Relaxed structures: BaCuN

In BaCuN, one Ba atom in 8 was replaced by Cs, La or Lu. All runs used one cell of 24 atoms, in which the atoms and the lattice relaxed.

BaCuN (P42/mmc), relaxed in SOGGA (VASP):
{"group": "P4_2/mmc", "cell": {"a": 3.726, "c": 8.072}, "sites": [["Ba", "2e", 0, 0, 0.25], ["Cu", "2b", 0.5, 0.5, 0], ["N", "2c", 0, 0.5, 0]]}

BaCuN (P42/mmc), relaxed in r2SCAN+D4+SOC (our DFT code):
{"group": "P4_2/mmc", "cell": {"a": 3.765, "c": 8.168}, "sites": [["Ba", "2e", 0, 0, 0.25], ["Cu", "2b", 0.5, 0.5, 0], ["N", "2c", 0, 0.5, 0]]}

BaCuN (P42/mmc), relaxed in HSE06 (our DFT code):
{"group": "P4_2/mmc", "cell": {"a": 3.803, "c": 8.111}, "sites": [["Ba", "2e", 0, 0, 0.25], ["Cu", "2b", 0.5, 0.5, 0], ["N", "2c", 0, 0.5, 0]]}

BaCuN (P42/mmc), relaxed in rev-vdW-DF2 (CP2K):
{"group": "P4_2/mmc", "cell": {"a": 3.837, "c": 8.204}, "sites": [["Ba", "2e", 0, 0, 0.25], ["Cu", "2b", 0.5, 0.5, 0], ["N", "2c", 0, 0.5, 0]]}

Cs substituting for Ba in BaCuN (P42/mmc), 1 in 8, relaxed in r2SCAN (our DFT code):
{"group": "I-4m2", "cell": {"a": 7.503, "c": 16.802}, "sites": [["Ba", "2b", 0, 0, 0.5], ["Ba", "2c", 0, 0.5, 0.25], ["Ba", "2d", 0, 0.5, 0.75], ["Ba", "4e", 0, 0, 0.2505], ["Ba", "4f", 0, 0.5, 0.5008], ["Cs", "2a", 0, 0, 0], ["Cu", "16j", 0.2472, 0.2508, 0.6273], ["N", "8i", 0, 0.2512, 0.3761], ["N", "8i", 0, 0.2587, 0.8663]]}

Cs substituting for Ba in BaCuN (P42/mmc), 1 in 8, relaxed in PBEsol (our DFT code):
{"group": "I-4m2", "cell": {"a": 7.423, "c": 16.603}, "sites": [["Ba", "2b", 0, 0, 0.5], ["Ba", "2c", 0, 0.5, 0.25], ["Ba", "2d", 0, 0.5, 0.75], ["Ba", "4e", 0, 0, 0.2506], ["Ba", "4f", 0, 0.5, 0.5009], ["Cs", "2a", 0, 0, 0], ["Cu", "16j", 0.2474, 0.2507, 0.6273], ["N", "8i", 0, 0.2514, 0.3762], ["N", "8i", 0, 0.2586, 0.8664]]}

Cs substituting for Ba in BaCuN (P42/mmc), 1 in 8, relaxed in SOGGA (VASP):
{"group": "I-4m2", "cell": {"a": 7.411, "c": 16.494}, "sites": [["Ba", "2b", 0, 0, 0.5], ["Ba", "2c", 0, 0.5, 0.25], ["Ba", "2d", 0, 0.5, 0.75], ["Ba", "4e", 0, 0, 0.2505], ["Ba", "4f", 0, 0.5, 0.5009], ["Cs", "2a", 0, 0, 0], ["Cu", "16j", 0.2472, 0.2507, 0.6273], ["N", "8i", 0, 0.2514, 0.3761], ["N", "8i", 0, 0.2589, 0.8665]]}

Cs substituting for Ba in BaCuN (P42/mmc), 1 in 8, relaxed in r2SCAN+D4+SOC (our DFT code):
{"group": "I-4m2", "cell": {"a": 7.479, "c": 16.742}, "sites": [["Ba", "2b", 0, 0, 0.5], ["Ba", "2c", 0, 0.5, 0.25], ["Ba", "2d", 0, 0.5, 0.75], ["Ba", "4e", 0, 0, 0.2505], ["Ba", "4f", 0, 0.5, 0.5009], ["Cs", "2a", 0, 0, 0], ["Cu", "16j", 0.2474, 0.2508, 0.6273], ["N", "8i", 0, 0.2513, 0.3761], ["N", "8i", 0, 0.2586, 0.8664]]}

Cs substituting for Ba in BaCuN (P42/mmc), 1 in 8, relaxed in HSE06 (our DFT code):
{"group": "I-4m2", "cell": {"a": 7.582, "c": 16.506}, "sites": [["Ba", "2b", 0, 0, 0.5], ["Ba", "2c", 0, 0.5, 0.25], ["Ba", "2d", 0, 0.5, 0.75], ["Ba", "4e", 0, 0, 0.2513], ["Ba", "4f", 0, 0.5, 0.5019], ["Cs", "2a", 0, 0, 0], ["Cu", "16j", 0.2482, 0.2508, 0.6274], ["N", "8i", 0, 0.2514, 0.3761], ["N", "8i", 0, 0.2589, 0.8655]]}

Cs substituting for Ba in BaCuN (P42/mmc), 1 in 8, relaxed in rev-vdW-DF2 (CP2K):
{"group": "I-4m2", "cell": {"a": 7.627, "c": 16.786}, "sites": [["Ba", "2b", 0, 0, 0.5], ["Ba", "2c", 0, 0.5, 0.25], ["Ba", "2d", 0, 0.5, 0.75], ["Ba", "4e", 0, 0, 0.2511], ["Ba", "4f", 0, 0.5, 0.5013], ["Cs", "2a", 0, 0, 0], ["Cu", "16j", 0.2491, 0.2507, 0.6276], ["N", "8i", 0, 0.2512, 0.3762], ["N", "8i", 0, 0.2583, 0.8665]]}

La substituting for Ba in BaCuN (P42/mmc), 1 in 8, relaxed in r2SCAN (our DFT code):
{"group": "I-4m2", "cell": {"a": 7.538, "c": 16.21}, "sites": [["Ba", "2b", 0, 0, 0.5], ["Ba", "2c", 0, 0.5, 0.25], ["Ba", "2d", 0, 0.5, 0.75], ["Ba", "4e", 0, 0, 0.2482], ["Ba", "4f", 0, 0.5, 0.0024], ["Cu", "16j", 0.2497, 0.25, 0.3768], ["La", "2a", 0, 0, 0], ["N", "8i", 0, 0.2316, 0.8873], ["N", "8i", 0, 0.249, 0.3742]]}

La substituting for Ba in BaCuN (P42/mmc), 1 in 8, relaxed in PBEsol (our DFT code):
{"group": "I-4m2", "cell": {"a": 7.463, "c": 16.018}, "sites": [["Ba", "2b", 0, 0, 0.5], ["Ba", "2c", 0, 0.5, 0.25], ["Ba", "2d", 0, 0.5, 0.75], ["Ba", "4e", 0, 0, 0.2481], ["Ba", "4f", 0, 0.5, 0.0024], ["Cu", "16j", 0.2493, 0.2498, 0.6233], ["La", "2a", 0, 0, 0], ["N", "8i", 0, 0.2313, 0.887], ["N", "8i", 0, 0.2488, 0.374]]}

La substituting for Ba in BaCuN (P42/mmc), 1 in 8, relaxed in SOGGA (VASP):
{"group": "I-4m2", "cell": {"a": 7.442, "c": 15.955}, "sites": [["Ba", "2b", 0, 0, 0.5], ["Ba", "2c", 0, 0.5, 0.25], ["Ba", "2d", 0, 0.5, 0.75], ["Ba", "4e", 0, 0, 0.2482], ["Ba", "4f", 0, 0.5, 0.0023], ["Cu", "16j", 0.2497, 0.2498, 0.6231], ["La", "2a", 0, 0, 0], ["N", "8i", 0, 0.2312, 0.8868], ["N", "8i", 0, 0.2487, 0.374]]}

La substituting for Ba in BaCuN (P42/mmc), 1 in 8, relaxed in r2SCAN+D4+SOC (our DFT code):
{"group": "I-4m2", "cell": {"a": 7.513, "c": 16.15}, "sites": [["Ba", "2b", 0, 0, 0.5], ["Ba", "2c", 0, 0.5, 0.25], ["Ba", "2d", 0, 0.5, 0.75], ["Ba", "4e", 0, 0, 0.2481], ["Ba", "4f", 0, 0.5, 0.0026], ["Cu", "16j", 0.2494, 0.2498, 0.6233], ["La", "2a", 0, 0, 0], ["N", "8i", 0, 0.2317, 0.8874], ["N", "8i", 0, 0.2488, 0.3741]]}

Lu substituting for Ba in BaCuN (P42/mmc), 1 in 8, relaxed in r2SCAN (our DFT code):
{"group": "I-4m2", "cell": {"a": 7.523, "c": 15.935}, "sites": [["Ba", "2b", 0, 0, 0.5], ["Ba", "2c", 0, 0.5, 0.25], ["Ba", "2d", 0, 0.5, 0.75], ["Ba", "4e", 0, 0, 0.2465], ["Ba", "4f", 0, 0.5, 0.0035], ["Cu", "16j", 0.245, 0.2487, 0.1202], ["Lu", "2a", 0, 0, 0], ["N", "8i", 0, 0.2189, 0.8978], ["N", "8i", 0, 0.2481, 0.3737]]}

Lu substituting for Ba in BaCuN (P42/mmc), 1 in 8, relaxed in PBEsol (our DFT code):
{"group": "I-4m2", "cell": {"a": 7.45, "c": 15.75}, "sites": [["Ba", "2b", 0, 0, 0.5], ["Ba", "2c", 0, 0.5, 0.25], ["Ba", "2d", 0, 0.5, 0.75], ["Ba", "4e", 0, 0, 0.2464], ["Ba", "4f", 0, 0.5, 0.0033], ["Cu", "16j", 0.2457, 0.2487, 0.1202], ["Lu", "2a", 0, 0, 0], ["N", "8i", 0, 0.2191, 0.8969], ["N", "8i", 0, 0.248, 0.3735]]}

Lu substituting for Ba in BaCuN (P42/mmc), 1 in 8, relaxed in SOGGA (VASP):
{"group": "I-4m2", "cell": {"a": 7.433, "c": 15.677}, "sites": [["Ba", "2b", 0, 0, 0.5], ["Ba", "2c", 0, 0.5, 0.25], ["Ba", "2d", 0, 0.5, 0.75], ["Ba", "4e", 0, 0, 0.2466], ["Ba", "4f", 0, 0.5, 0.003], ["Cu", "16j", 0.245, 0.2489, 0.12], ["Lu", "2a", 0, 0, 0], ["N", "8i", 0, 0.2193, 0.8962], ["N", "8i", 0, 0.2482, 0.3737]]}

Lu substituting for Ba in BaCuN (P42/mmc), 1 in 8, relaxed in r2SCAN+D4+SOC (our DFT code):
{"group": "I-4m2", "cell": {"a": 7.492, "c": 15.885}, "sites": [["Ba", "2b", 0, 0, 0.5], ["Ba", "2c", 0, 0.5, 0.25], ["Ba", "2d", 0, 0.5, 0.75], ["Ba", "4e", 0, 0, 0.2462], ["Ba", "4f", 0, 0.5, 0.0038], ["Cu", "16j", 0.2457, 0.2486, 0.1203], ["Lu", "2a", 0, 0, 0], ["N", "8i", 0, 0.2189, 0.898], ["N", "8i", 0, 0.2478, 0.3735]]}
